Relaxed structures: Rh2Al5

In Rh2Al5, one Rh atom in 8 (12-fold site) was replaced by Ti or Zn. All runs used one cell of 28 atoms, in which the atoms and the lattice relaxed.

Rh2Al5 (P63/mmc), relaxed in r2SCAN+SOC:
{"group": "P6_3/mmc", "cell": {"a": 7.898, "c": 7.837}, "sites": [["Al", "2a", 0, 0, 0], ["Al", "6h", 0.0563, 0.5282, 0.75], ["Al", "12k", 0.192, 0.384, 0.0596], ["Rh", "2c", "1/3", "2/3", 0.25], ["Rh", "6h", 0.1297, 0.2594, 0.75]]}

Ti substituting for Rh (12-fold site) in Rh2Al5 (P63/mmc), 1 in 8, relaxed in r2SCAN:
{"group": "Amm2", "cell": {"a": 7.959, "b": 7.881, "c": 13.696}, "sites": [["Al", "2a", 0, 0, 0.5274], ["Al", "2b", 0.5, 0, 0.4738], ["Al", "4c", 0.186, 0, 0.1887], ["Al", "4c", 0.2659, 0, 0.0003], ["Al", "4c", 0.2954, 0, 0.8043], ["Al", "4d", 0, 0.202, 0.7345], ["Al", "4e", 0.5, 0.2078, 0.2635], ["Al", "8f", 0.1972, 0.2051, 0.4038], ["Al", "8f", 0.3081, 0.2082, 0.5969], ["Rh", "2a", 0, 0, 0.3318], ["Rh", "2b", 0.5, 0, 0.129], ["Rh", "2b", 0.5, 0, 0.6718], ["Rh", "4d", 0, 0.1928, 0.0614], ["Rh", "4e", 0.5, 0.1995, 0.9355], ["Ti", "2a", 0, 0, 0.887]]}

Ti substituting for Rh (12-fold site) in Rh2Al5 (P63/mmc), 1 in 8, relaxed in PBEsol:
{"group": "Amm2", "cell": {"a": 7.939, "b": 7.878, "c": 13.652}, "sites": [["Al", "2a", 0, 0, 0.5285], ["Al", "2b", 0.5, 0, 0.4726], ["Al", "4c", 0.1879, 0, 0.19], ["Al", "4c", 0.2649, 0, 0.0003], ["Al", "4c", 0.2944, 0, 0.8034], ["Al", "4d", 0, 0.2002, 0.7338], ["Al", "4e", 0.5, 0.2061, 0.2643], ["Al", "8f", 0.1974, 0.2056, 0.403], ["Al", "8f", 0.3071, 0.2077, 0.5974], ["Rh", "2a", 0, 0, 0.3323], ["Rh", "2b", 0.5, 0, 0.1283], ["Rh", "2b", 0.5, 0, 0.6713], ["Rh", "4d", 0, 0.1918, 0.0611], ["Rh", "4e", 0.5, 0.1986, 0.9366], ["Ti", "2a", 0, 0, 0.8867]]}

Ti substituting for Rh (12-fold site) in Rh2Al5 (P63/mmc), 1 in 8, relaxed in r2SCAN+SOC:
{"group": "Amm2", "cell": {"a": 7.959, "b": 7.88, "c": 13.699}, "sites": [["Al", "2a", 0, 0, 0.5274], ["Al", "2b", 0.5, 0, 0.4739], ["Al", "4c", 0.186, 0, 0.1887], ["Al", "4c", 0.2658, 0, 0.0003], ["Al", "4c", 0.2954, 0, 0.8043], ["Al", "4d", 0, 0.202, 0.7345], ["Al", "4e", 0.5, 0.2078, 0.2635], ["Al", "8f", 0.1973, 0.2051, 0.4038], ["Al", "8f", 0.3081, 0.2081, 0.5969], ["Rh", "2a", 0, 0, 0.3318], ["Rh", "2b", 0.5, 0, 0.1291], ["Rh", "2b", 0.5, 0, 0.6717], ["Rh", "4d", 0, 0.1928, 0.0614], ["Rh", "4e", 0.5, 0.1994, 0.9355], ["Ti", "2a", 0, 0, 0.887]]}

Zn substituting for Rh (12-fold site) in Rh2Al5 (P63/mmc), 1 in 8, relaxed in r2SCAN:
{"group": "Amm2", "cell": {"a": 7.819, "b": 7.923, "c": 13.776}, "sites": [["Al", "2a", 0, 0, 0.526], ["Al", "2b", 0.5, 0, 0.4745], ["Al", "4c", 0.1871, 0, 0.1887], ["Al", "4c", 0.2595, 0, 0.0013], ["Al", "4c", 0.3026, 0, 0.8059], ["Al", "4d", 0, 0.2155, 0.7366], ["Al", "4e", 0.5, 0.2104, 0.2629], ["Al", "8f", 0.1963, 0.2037, 0.4047], ["Al", "8f", 0.3062, 0.2083, 0.5964], ["Rh", "2a", 0, 0, 0.3315], ["Rh", "2b", 0.5, 0, 0.1315], ["Rh", "2b", 0.5, 0, 0.6684], ["Rh", "4d", 0, 0.1936, 0.0617], ["Rh", "4e", 0.5, 0.1941, 0.9333], ["Zn", "2a", 0, 0, 0.8833]]}

Zn substituting for Rh (12-fold site) in Rh2Al5 (P63/mmc), 1 in 8, relaxed in PBEsol:
{"group": "Amm2", "cell": {"a": 7.813, "b": 7.899, "c": 13.751}, "sites": [["Al", "2a", 0, 0, 0.5276], ["Al", "2b", 0.5, 0, 0.4735], ["Al", "4c", 0.1882, 0, 0.1895], ["Al", "4c", 0.2597, 0, 0.0014], ["Al", "4c", 0.3015, 0, 0.8052], ["Al", "4d", 0, 0.2118, 0.7357], ["Al", "4e", 0.5, 0.2085, 0.2635], ["Al", "8f", 0.1976, 0.2027, 0.404], ["Al", "8f", 0.3052, 0.2073, 0.5967], ["Rh", "2a", 0, 0, 0.3315], ["Rh", "2b", 0.5, 0, 0.1309], ["Rh", "2b", 0.5, 0, 0.6684], ["Rh", "4d", 0, 0.1925, 0.0613], ["Rh", "4e", 0.5, 0.1933, 0.9337], ["Zn", "2a", 0, 0, 0.8846]]}

Zn substituting for Rh (12-fold site) in Rh2Al5 (P63/mmc), 1 in 8, relaxed in r2SCAN+SOC:
{"group": "Amm2", "cell": {"a": 7.818, "b": 7.925, "c": 13.774}, "sites": [["Al", "2a", 0, 0, 0.526], ["Al", "2b", 0.5, 0, 0.4746], ["Al", "4c", 0.1872, 0, 0.1887], ["Al", "4c", 0.2594, 0, 0.0013], ["Al", "4c", 0.3027, 0, 0.8059], ["Al", "4d", 0, 0.2156, 0.7365], ["Al", "4e", 0.5, 0.2105, 0.2629], ["Al", "8f", 0.1963, 0.2038, 0.4046], ["Al", "8f", 0.3063, 0.2084, 0.5964], ["Rh", "2a", 0, 0, 0.3316], ["Rh", "2b", 0.5, 0, 0.1316], ["Rh", "2b", 0.5, 0, 0.6684], ["Rh", "4d", 0, 0.1936, 0.0617], ["Rh", "4e", 0.5, 0.1941, 0.9333], ["Zn", "2a", 0, 0, 0.8831]]}
